Relaxed structures: VIr6Rh

In VIr6Rh, one Ir atom in 24 (next to 8 Ir and 4 Rh) was replaced by Mn or Fe. All runs used one cell of 32 atoms, in which the atoms and the lattice relaxed.

VIr6Rh (P4/mmm), relaxed in r2SCAN:
{"group": "P4/mmm", "cell": {"a": 3.82, "c": 7.65}, "sites": [["Ir", "1c", 0.5, 0.5, 0], ["Ir", "1d", 0.5, 0.5, 0.5], ["Ir", "4i", 0, 0.5, 0.2452], ["Rh", "1b", 0, 0, 0.5], ["V", "1a", 0, 0, 0]]}

VIr6Rh (P4/mmm), relaxed in PBEsol:
{"group": "P4/mmm", "cell": {"a": 3.803, "c": 7.623}, "sites": [["Ir", "1c", 0.5, 0.5, 0], ["Ir", "1d", 0.5, 0.5, 0.5], ["Ir", "4i", 0, 0.5, 0.2456], ["Rh", "1b", 0, 0, 0.5], ["V", "1a", 0, 0, 0]]}

VIr6Rh (P4/mmm), relaxed in r2SCAN+rVV10:
{"group": "P4/mmm", "cell": {"a": 3.809, "c": 7.629}, "sites": [["Ir", "1c", 0.5, 0.5, 0], ["Ir", "1d", 0.5, 0.5, 0.5], ["Ir", "4i", 0, 0.5, 0.2454], ["Rh", "1b", 0, 0, 0.5], ["V", "1a", 0, 0, 0]]}

Mn substituting for Ir (next to 8 Ir and 4 Rh) in VIr6Rh (P4/mmm), 1 in 24, spin-polarized, relaxed in r2SCAN:
{"group": "I4/mmm", "cell": {"a": 7.647, "c": 15.256}, "sites": [["Ir", "2a", 0, 0, 0], ["Ir", "4c", 0, 0.5, 0], ["Ir", "4d", 0, 0.5, 0.25], ["Ir", "4e", 0, 0, 0.2508], ["Ir", "16n", 0, 0.2503, 0.1278], ["Ir", "16n", 0, 0.2507, 0.3728], ["Mn", "2b", 0, 0, 0.5], ["Rh", "8h", 0.2499, 0.2499, 0.5], ["V", "8f", 0.25, 0.25, 0.25]]}

Mn substituting for Ir (next to 8 Ir and 4 Rh) in VIr6Rh (P4/mmm), 1 in 24, spin-polarized, relaxed in PBEsol:
{"group": "I4/mmm", "cell": {"a": 7.603, "c": 15.194}, "sites": [["Ir", "2a", 0, 0, 0], ["Ir", "4c", 0, 0.5, 0], ["Ir", "4d", 0, 0.5, 0.25], ["Ir", "4e", 0, 0, 0.2506], ["Ir", "16n", 0, 0.2493, 0.3737], ["Ir", "16n", 0, 0.2502, 0.1274], ["Mn", "2b", 0, 0, 0.5], ["Rh", "8h", 0.2483, 0.2483, 0.5], ["V", "8f", 0.25, 0.25, 0.25]]}

Mn substituting for Ir (next to 8 Ir and 4 Rh) in VIr6Rh (P4/mmm), 1 in 24, spin-polarized, relaxed in r2SCAN+rVV10:
{"group": "I4/mmm", "cell": {"a": 7.624, "c": 15.212}, "sites": [["Ir", "2a", 0, 0, 0], ["Ir", "4c", 0, 0.5, 0], ["Ir", "4d", 0, 0.5, 0.25], ["Ir", "4e", 0, 0, 0.2508], ["Ir", "16n", 0, 0.2503, 0.1277], ["Ir", "16n", 0, 0.2506, 0.373], ["Mn", "2b", 0, 0, 0.5], ["Rh", "8h", 0.2498, 0.2498, 0.5], ["V", "8f", 0.25, 0.25, 0.25]]}

Fe substituting for Ir (next to 8 Ir and 4 Rh) in VIr6Rh (P4/mmm), 1 in 24, spin-polarized, relaxed in r2SCAN:
{"group": "I4/mmm", "cell": {"a": 7.642, "c": 15.247}, "sites": [["Fe", "2b", 0, 0, 0.5], ["Ir", "2a", 0, 0, 0], ["Ir", "4c", 0, 0.5, 0], ["Ir", "4d", 0, 0.5, 0.25], ["Ir", "4e", 0, 0, 0.2507], ["Ir", "16n", 0, 0.25, 0.3731], ["Ir", "16n", 0, 0.2502, 0.1278], ["Rh", "8h", 0.2488, 0.2488, 0.5], ["V", "8f", 0.25, 0.25, 0.25]]}

Fe substituting for Ir (next to 8 Ir and 4 Rh) in VIr6Rh (P4/mmm), 1 in 24, spin-polarized, relaxed in PBEsol:
{"group": "I4/mmm", "cell": {"a": 7.601, "c": 15.186}, "sites": [["Fe", "2b", 0, 0, 0.5], ["Ir", "2a", 0, 0, 0], ["Ir", "4c", 0, 0.5, 0], ["Ir", "4d", 0, 0.5, 0.25], ["Ir", "4e", 0, 0, 0.2506], ["Ir", "16n", 0, 0.249, 0.3737], ["Ir", "16n", 0, 0.2501, 0.1275], ["Rh", "8h", 0.2485, 0.2485, 0.5], ["V", "8f", 0.25, 0.25, 0.25]]}

Fe substituting for Ir (next to 8 Ir and 4 Rh) in VIr6Rh (P4/mmm), 1 in 24, spin-polarized, relaxed in r2SCAN+rVV10:
{"group": "I4/mmm", "cell": {"a": 7.62, "c": 15.202}, "sites": [["Fe", "2b", 0, 0, 0.5], ["Ir", "2a", 0, 0, 0], ["Ir", "4c", 0, 0.5, 0], ["Ir", "4d", 0, 0.5, 0.25], ["Ir", "4e", 0, 0, 0.2507], ["Ir", "16n", 0, 0.2499, 0.3732], ["Ir", "16n", 0, 0.2502, 0.1277], ["Rh", "8h", 0.2488, 0.2488, 0.5], ["V", "8f", 0.25, 0.25, 0.25]]}
